Relaxed structures: CoTa2O6

In CoTa2O6, a fraction x of the Ta atoms was replaced by Nb. Every composition used one cell of 9 atoms with 2 of these sites, and the atoms and the lattice relaxed.

CoTaNbO6 (Cm), spin-polarized, unstable to distortion according to a learned potential, relaxed in PBE (CP2K):
{"group": "Cm", "cell": {"a": 9.896, "b": 3.766, "c": 6.659, "beta": 114.32}, "sites": [["Co", "2a", 0.4975, 0.5, 0.4963], ["Nb", "2a", 0.3177, 0.5, 0.8506], ["O", "2a", 0.0171, 0, 0.2121], ["O", "2a", 0.1541, 0.5, 0.5942], ["O", "2a", 0.1922, 0.5, 0.068], ["O", "2a", 0.3048, 0, 0.9373], ["O", "2a", 0.3465, 0, 0.4049], ["O", "2a", 0.487, 0.5, 0.7904], ["Ta", "2a", 0.1831, 0, 0.1462]]}

CoNb2O6 (C2/m), spin-polarized, unstable to distortion according to a learned potential, relaxed in PBE (CP2K):
{"group": "C2/m", "cell": {"a": 9.914, "b": 3.764, "c": 6.691, "beta": 113.87}, "sites": [["Co", "2c", 0, 0, 0.5], ["Nb", "4i", 0.1839, 0, 0.152], ["O", "4i", 0.0164, 0, 0.2146], ["O", "4i", 0.1532, 0.5, 0.5934], ["O", "4i", 0.1924, 0.5, 0.0644]]}
